Relaxed structures: CdHg3S4

A uniaxial stress strained CdHg3S4 along [11-20]. Positive strain is tensile. Indices refer to the conventional cell of the ordered crystal (R3m). On the cubic axes of the simpler crystal in which Cd and Hg aren't told apart, [11-20] is of the type <110>. The atoms and the rest of the lattice relaxed, so that the only stress is the imposed one.

CdHg3S4 (R3m), relaxed in GAM (VASP):
{"group": "R3m", "cell": {"a": 4.286, "c": 41.956}, "sites": [["Cd", "3a", 0, 0, 0.7502], ["Hg", "3a", 0, 0, 0.0005], ["Hg", "3a", 0, 0, 0.2501], ["Hg", "3a", 0, 0, 0.4994], ["S", "3a", 0, 0, 0.1873], ["S", "3a", 0, 0, 0.4366], ["S", "3a", 0, 0, 0.6882], ["S", "3a", 0, 0, 0.9378]]}

CdHg3S4 (R3m), -2.4% uniaxial strain along [11-20], relaxed in r2SCAN (VASP):
{"group": "Cm", "cell": {"a": 7.349, "b": 4.092, "c": 13.91, "beta": 99.07}, "sites": [["Cd", "2a", 0.2504, 0, 0.7497], ["Hg", "2a", 0.0026, 0, 0.9999], ["Hg", "2a", 0.0034, 0.5, 0.5021], ["Hg", "2a", 0.2526, 0.5, 0.2507], ["S", "2a", 0.0601, 0, 0.1863], ["S", "2a", 0.0602, 0.5, 0.6889], ["S", "2a", 0.31, 0, 0.9352], ["S", "2a", 0.3107, 0.5, 0.4373]]}

CdHg3S4 (R3m), -2.4% uniaxial strain along [11-20], relaxed in PBEsol (VASP):
{"group": "Cm", "cell": {"a": 7.289, "b": 4.057, "c": 13.793, "beta": 99.06}, "sites": [["Cd", "2a", 0.2508, 0, 0.7498], ["Hg", "2a", 0.0023, 0, 0.9997], ["Hg", "2a", 0.0033, 0.5, 0.502], ["Hg", "2a", 0.2524, 0.5, 0.2506], ["S", "2a", 0.0601, 0, 0.1862], ["S", "2a", 0.0605, 0.5, 0.6889], ["S", "2a", 0.3099, 0, 0.9354], ["S", "2a", 0.3107, 0.5, 0.4373]]}

CdHg3S4 (R3m), -2.4% uniaxial strain along [11-20], relaxed in GAM (VASP):
{"group": "Cm", "cell": {"a": 7.506, "b": 4.184, "c": 14.229, "beta": 99.12}, "sites": [["Cd", "2a", 0.2507, 0, 0.7499], ["Hg", "2a", 0.0016, 0, 0.9992], ["Hg", "2a", 0.0028, 0.5, 0.5025], ["Hg", "2a", 0.2521, 0.5, 0.2503], ["S", "2a", 0.0605, 0, 0.1859], ["S", "2a", 0.0613, 0.5, 0.6898], ["S", "2a", 0.31, 0, 0.9349], ["S", "2a", 0.3111, 0.5, 0.4375]]}

CdHg3S4 (R3m), -1.2% uniaxial strain along [11-20], relaxed in r2SCAN (VASP):
{"group": "Cm", "cell": {"a": 7.305, "b": 4.142, "c": 13.893, "beta": 99.54}, "sites": [["Cd", "2a", 0.2501, 0, 0.7494], ["Hg", "2a", 0.001, 0, 0.9995], ["Hg", "2a", 0.0019, 0.5, 0.5017], ["Hg", "2a", 0.2512, 0.5, 0.2503], ["S", "2a", 0.0612, 0, 0.1866], ["S", "2a", 0.0618, 0.5, 0.6893], ["S", "2a", 0.3109, 0, 0.9356], ["S", "2a", 0.3117, 0.5, 0.4377]]}

CdHg3S4 (R3m), -1.2% uniaxial strain along [11-20], relaxed in PBEsol (VASP):
{"group": "Cm", "cell": {"a": 7.245, "b": 4.107, "c": 13.775, "beta": 99.54}, "sites": [["Cd", "2a", 0.2503, 0, 0.7496], ["Hg", "2a", 0.0009, 0, 0.9993], ["Hg", "2a", 0.0018, 0.5, 0.5017], ["Hg", "2a", 0.2512, 0.5, 0.2502], ["S", "2a", 0.0612, 0, 0.1865], ["S", "2a", 0.0619, 0.5, 0.6893], ["S", "2a", 0.311, 0, 0.9358], ["S", "2a", 0.3117, 0.5, 0.4376]]}

CdHg3S4 (R3m), +1.2% uniaxial strain along [11-20], relaxed in r2SCAN (VASP):
{"group": "Cm", "cell": {"a": 7.212, "b": 4.243, "c": 13.862, "beta": 100.61}, "sites": [["Cd", "2a", 0.2508, 0.5, 0.2512], ["Hg", "2a", 0.001, 0.5, 0.4991], ["Hg", "2a", 0.0017, 0, 0.0013], ["Hg", "2a", 0.2513, 0, 0.7505], ["S", "2a", 0.1864, 0, 0.5616], ["S", "2a", 0.1869, 0.5, 0.0637], ["S", "2a", 0.4354, 0, 0.3099], ["S", "2a", 0.4365, 0.5, 0.8127]]}

CdHg3S4 (R3m), +1.2% uniaxial strain along [11-20], relaxed in PBEsol (VASP):
{"group": "Cm", "cell": {"a": 7.154, "b": 4.207, "c": 13.746, "beta": 100.59}, "sites": [["Cd", "2a", 0.251, 0.5, 0.251], ["Hg", "2a", 0.0008, 0.5, 0.499], ["Hg", "2a", 0.0015, 0, 0.0015], ["Hg", "2a", 0.2512, 0, 0.7505], ["S", "2a", 0.1864, 0, 0.5617], ["S", "2a", 0.1868, 0.5, 0.0635], ["S", "2a", 0.4357, 0, 0.31], ["S", "2a", 0.4366, 0.5, 0.8128]]}

CdHg3S4 (R3m), +1.2% uniaxial strain along [11-20], relaxed in GAM (VASP):
{"group": "Cm", "cell": {"a": 7.383, "b": 4.338, "c": 14.191, "beta": 100.51}, "sites": [["Cd", "2a", 0.2509, 0.5, 0.2508], ["Hg", "2a", 0.0003, 0.5, 0.4983], ["Hg", "2a", 0.0012, 0, 0.0017], ["Hg", "2a", 0.2509, 0, 0.7506], ["S", "2a", 0.1867, 0, 0.5617], ["S", "2a", 0.1873, 0.5, 0.0642], ["S", "2a", 0.4358, 0, 0.3094], ["S", "2a", 0.437, 0.5, 0.8133]]}

CdHg3S4 (R3m), +2.4% uniaxial strain along [11-20], relaxed in r2SCAN (VASP):
{"group": "Cm", "cell": {"a": 7.164, "b": 4.293, "c": 13.852, "beta": 101.2}, "sites": [["Cd", "2a", 0.2516, 0.5, 0.2515], ["Hg", "2a", 0.0022, 0.5, 0.4994], ["Hg", "2a", 0.0028, 0, 0.0017], ["Hg", "2a", 0.2523, 0, 0.7509], ["S", "2a", 0.1854, 0, 0.5613], ["S", "2a", 0.1859, 0.5, 0.0633], ["S", "2a", 0.4344, 0, 0.3096], ["S", "2a", 0.4354, 0.5, 0.8123]]}

CdHg3S4 (R3m), +2.4% uniaxial strain along [11-20], relaxed in PBEsol (VASP):
{"group": "Cm", "cell": {"a": 7.108, "b": 4.257, "c": 13.736, "beta": 101.18}, "sites": [["Cd", "2a", 0.2517, 0.5, 0.2513], ["Hg", "2a", 0.0021, 0.5, 0.4994], ["Hg", "2a", 0.0026, 0, 0.0018], ["Hg", "2a", 0.2522, 0, 0.7509], ["S", "2a", 0.1855, 0, 0.5614], ["S", "2a", 0.1858, 0.5, 0.0631], ["S", "2a", 0.4346, 0, 0.3097], ["S", "2a", 0.4355, 0.5, 0.8124]]}

CdHg3S4 (R3m), +2.4% uniaxial strain along [11-20], relaxed in GAM (VASP):
{"group": "Cm", "cell": {"a": 7.342, "b": 4.389, "c": 14.18, "beta": 101.0}, "sites": [["Cd", "2a", 0.2517, 0.5, 0.251], ["Hg", "2a", 0.0009, 0.5, 0.4985], ["Hg", "2a", 0.0018, 0, 0.0019], ["Hg", "2a", 0.2516, 0, 0.7508], ["S", "2a", 0.186, 0, 0.5615], ["S", "2a", 0.1865, 0.5, 0.064], ["S", "2a", 0.4352, 0, 0.3091], ["S", "2a", 0.4363, 0.5, 0.813]]}

CdHg3S4 (R3m), +2.4% uniaxial strain along [11-20], other dimensions held, relaxed in r2SCAN (VASP):
{"group": "Cm", "cell": {"a": 7.262, "b": 4.293, "c": 13.88, "beta": 100.04}, "sites": [["Cd", "2a", 0.2486, 0, 0.7485], ["Hg", "2a", 0.2475, 0.5, 0.2491], ["Hg", "2a", 0.4971, 0.5, 0.9983], ["Hg", "2a", 0.498, 0, 0.5006], ["S", "2a", 0.0644, 0, 0.1877], ["S", "2a", 0.0658, 0.5, 0.6904], ["S", "2a", 0.314, 0, 0.9367], ["S", "2a", 0.3148, 0.5, 0.4387]]}

CdHg3S4 (R3m), +2.4% uniaxial strain along [11-20], other dimensions held, relaxed in PBEsol (VASP):
{"group": "Cm", "cell": {"a": 7.2, "b": 4.257, "c": 13.76, "beta": 100.05}, "sites": [["Cd", "2a", 0.2484, 0, 0.7488], ["Hg", "2a", 0.2475, 0.5, 0.249], ["Hg", "2a", 0.4974, 0.5, 0.9982], ["Hg", "2a", 0.4979, 0, 0.5006], ["S", "2a", 0.0643, 0, 0.1876], ["S", "2a", 0.0655, 0.5, 0.6903], ["S", "2a", 0.3143, 0, 0.9369], ["S", "2a", 0.3146, 0.5, 0.4386]]}

CdHg3S4 (R3m), +2.4% uniaxial strain along [11-20], other dimensions held, relaxed in GAM (VASP):
{"group": "Cm", "cell": {"a": 7.424, "b": 4.389, "c": 14.202, "beta": 100.04}, "sites": [["Cd", "2a", 0.248, 0, 0.749], ["Hg", "2a", 0.2485, 0.5, 0.2491], ["Hg", "2a", 0.4982, 0.5, 0.9981], ["Hg", "2a", 0.4995, 0, 0.5015], ["S", "2a", 0.0637, 0, 0.187], ["S", "2a", 0.0645, 0.5, 0.6909], ["S", "2a", 0.3134, 0, 0.936], ["S", "2a", 0.3142, 0.5, 0.4385]]}
